Relaxed structures: HfO2

In HfO2, every Hf atom was replaced by Ti, Zr or W. Each began in the structure of HfO2, and the atoms and the lattice relaxed within its symmetry.

WO2 (P21/c), relaxed in PBEsol (VASP):
{"group": "P2_1/c", "cell": {"a": 4.795, "b": 4.51, "c": 5.717, "beta": 105.64}, "sites": [["O", "4e", 0.0558, 0.2137, 0.8848], ["O", "4e", 0.4147, 0.7495, 0.4774], ["W", "4e", 0.3032, 0.0641, 0.204]]}

WO2 (P21/c), held on the lattice of HfO2, relaxed in PBEsol (VASP):
{"group": "P2_1/c", "cell": {"a": 5.078, "b": 5.157, "c": 5.246, "beta": 99.65}, "sites": [["O", "4e", 0.0663, 0.1659, 0.8538], ["O", "4e", 0.445, 0.7414, 0.9958], ["W", "4e", 0.2767, 0.0471, 0.1989]]}
